Tetragonal Mg4Pt5Al from first principles

The starting structure is a calculated one from the Open Quantum Materials Database.

How was it computed?
Structure relaxed by r2SCAN in our DFT code. Relaxed separately: PBEsol (our DFT code) and the machine-learned potential PET-OMAD-S.

Computing times, on virtual CPUs of a shared AMD EPYC server
Method | k-points | One run
r2SCAN (our DFT code) | 11×11×2 | 57 s on 1 CPU
r2SCAN (VASP) | 11×11×2 | not given
PBEsol (our DFT code) | 11×11×2 | 32 s on 1 CPU
v2-sregTM (VASP) | 11×11×2 | not given
r2SCAN+SOC (our DFT code) | 11×11×2 | 85 s on 2 CPUs
HSE06 (our DFT code) | 10×10×2 | 78 s on 6 CPUs
PET-OMAD-S | n/a | under 1 s on 1 CPU
One run is the wall time to compute the 10-atom cell from scratch, at fixed geometry with those k-points, plus any analysis of its bands, orbitals and charges, which differs between methods.

The density of states is a broadened average over interpolated bands, and can be 20% or more from the value at the Fermi level itself.

Where are the atoms?
data_Mg4Pt5Al
_symmetry_space_group_name_H-M 'P4/mmm'
_symmetry_Int_Tables_number 123
_cell_length_a 2.94
_cell_length_b 2.94
_cell_length_c 17.663
_cell_angle_alpha 90
_cell_angle_beta 90
_cell_angle_gamma 90
loop_
_atom_site_label
_atom_site_fract_x
_atom_site_fract_y
_atom_site_fract_z
Mg1 0 0 0.1005
Mg2 0 0 0.3016
Al1 0 0 0.5
Pt1 0.5 0.5 0
Pt2 0.5 0.5 0.2014
Pt3 0.5 0.5 0.4108

What does the calculation predict?
Formation energy (eV/atom): r2SCAN gives −0.956, PBEsol gives −0.875, PET-OMAD-S gives −0.870
Volume per atom (Å³): r2SCAN gives 15.27, PBEsol gives 15.15, PET-OMAD-S gives 15.14
Bulk modulus (GPa): PBEsol gives 145, PET-OMAD-S gives 136
Density of states at E_F (states/eV per atom): r2SCAN gives 0.26, PBEsol gives 0.27
Shear modulus (GPa): PBEsol gives 65, PET-OMAD-S gives 62
Debye temperature from elasticity (K): PBEsol gives 312, PET-OMAD-S gives 305
Highest phonon at Γ (cm⁻¹): PBEsol gives 351, PET-OMAD-S gives 333

It has no band gap in r2SCAN. It has none in HSE06 either. The force field EAM has no result, as it relaxes the parent to another structure.

What is known of its stability?
At 0 K, PBEsol finds no imaginary vibration at the zone centre.